Computed properties of Nb10CoRh (C2/m)

Nb10CoRh was derived from Nb5Rh (Cmmm) by replacing 50% of the Rh by Co in an ordered pattern.

The geometry is from r2SCAN (500 eV cutoff) under symmetry constraints. Values from the hybrid HSE06, PBEsol and the machine-learned potential SevenNet-l3i5 follow a separate relaxation.

Computing times, on virtual CPUs of a shared AMD EPYC server
Method | k-points | One run
r2SCAN | 6×6×5 | 1.7 min on 1 CPU
PBEsol | 6×6×5 | 70 s on 1 CPU
r2SCAN (second run) | 6×6×5 | 1.8 min on 2 CPUs
HISS | 6×6×5 | 2.1 min on 8 CPUs
HSE06 | 6×6×5 | 76 s on 8 CPUs
SevenNet-l3i5 | n/a | under 1 s on 1 CPU
One run is the wall time to compute the 12-atom cell from scratch, at fixed geometry with those k-points, plus any analysis of its bands, orbitals and charges, which differs between methods.

The properties listed below are for a state with no moment on Co. HSE06 tends to make a metal's bands too wide and its moments too large, so a GGA is often nearer to measurement. The density of states is a broadened average over interpolated bands, and can be 20% or more from the value at the Fermi level itself.

data_Nb10CoRh
_symmetry_space_group_name_H-M 'C2/m'
_symmetry_Int_Tables_number 12
_cell_length_a 9.153
_cell_length_b 6.527
_cell_length_c 7.173
_cell_angle_alpha 90
_cell_angle_beta 108.55
_cell_angle_gamma 90
loop_
_atom_site_label
_atom_site_fract_x
_atom_site_fract_y
_atom_site_fract_z
Nb1 0.25 0.25 0
Nb2 0.0811 0.2477 0.3246
Nb3 0.1677 0 0.6729
Nb4 0.3312 0 0.3276
Co1 0 0 0
Rh1 0 0.5 0

At 0 K, r2SCAN finds it unstable, with imaginary vibration at the zone centre (down to 35i cm⁻¹).

Property | r2SCAN | HSE06 | PBEsol | SevenNet-l3i5
Formation energy (eV/atom) | −0.078 | −0.060 | −0.095 | −0.033
Volume per atom (Å³) | 16.93 | 16.72 | 16.50 | 17.51
Bulk modulus (GPa) | n/a | n/a | 198 | 184
Density of states within 0.4 eV of E_F (states/eV per atom) | 0.89 | 0.68 | 0.91 | n/a
Shear modulus (GPa) | n/a | n/a | 61 | 24
Debye temperature from elasticity (K) | n/a | n/a | 341 | 216

It has no band gap in r2SCAN, and the states at the Fermi level are mainly Nb d. It has none in HISS or HSE06 either.